Relaxed structures: SnPbTe2

In SnPbTe2, one Te atom in 14 was replaced by Se, I or Bi. All runs used one cell of 28 atoms, in which the atoms and the lattice relaxed.

Se substituting for Te in SnPbTe2 (R-3m), 1 in 14, relaxed in PBEsol:
{"group": "R3", "cell": {"a": 11.866, "c": 21.988}, "sites": [["Pb", "3a", 0, 0, 0.4914], ["Pb", "9b", 0.044, 0.8154, 0.1603], ["Pb", "9b", 0.1431, 0.4278, 0.4914], ["Se", "3a", 0, 0, 0.2456], ["Sn", "3a", 0, 0, 0.9917], ["Sn", "9b", 0.0489, 0.8097, 0.6582], ["Sn", "9b", 0.1487, 0.4378, 0.9895], ["Te", "3a", 0, 0, 0.7392], ["Te", "9b", 0.0434, 0.804, 0.4074], ["Te", "9b", 0.0491, 0.81, 0.9116], ["Te", "9b", 0.1376, 0.4278, 0.7377], ["Te", "9b", 0.1439, 0.4273, 0.2443]]}

I substituting for Te in SnPbTe2 (R-3m), 1 in 14, relaxed in PBEsol:
{"group": "R3", "cell": {"a": 12.062, "c": 21.71}, "sites": [["I", "3a", 0, 0, 0.2431], ["Pb", "3a", 0, 0, 0.4921], ["Pb", "9b", 0.0534, 0.8011, 0.1564], ["Pb", "9b", 0.1431, 0.4301, 0.4917], ["Sn", "3a", 0, 0, 0.9912], ["Sn", "9b", 0.0447, 0.8089, 0.6585], ["Sn", "9b", 0.1328, 0.4126, 0.9946], ["Te", "3a", 0, 0, 0.7388], ["Te", "9b", 0.0467, 0.8092, 0.9108], ["Te", "9b", 0.0493, 0.8123, 0.4047], ["Te", "9b", 0.1421, 0.4295, 0.2445], ["Te", "9b", 0.1463, 0.4301, 0.74]]}

Bi substituting for Te in SnPbTe2 (R-3m), 1 in 14, relaxed in PBEsol:
{"group": "R3", "cell": {"a": 11.888, "c": 22.062}, "sites": [["Bi", "3a", 0, 0, 0.7557], ["Pb", "3a", 0, 0, 0.5085], ["Pb", "9b", 0.0477, 0.2386, 0.1747], ["Pb", "9b", 0.1438, 0.7123, 0.5089], ["Sn", "3a", 0, 0, 0.0086], ["Sn", "9b", 0.0455, 0.2334, 0.6759], ["Sn", "9b", 0.1439, 0.7157, 0.0082], ["Te", "3a", 0, 0, 0.2604], ["Te", "9b", 0.0472, 0.2384, 0.928], ["Te", "9b", 0.0475, 0.238, 0.4212], ["Te", "9b", 0.1429, 0.7139, 0.755], ["Te", "9b", 0.1438, 0.7152, 0.2607]]}
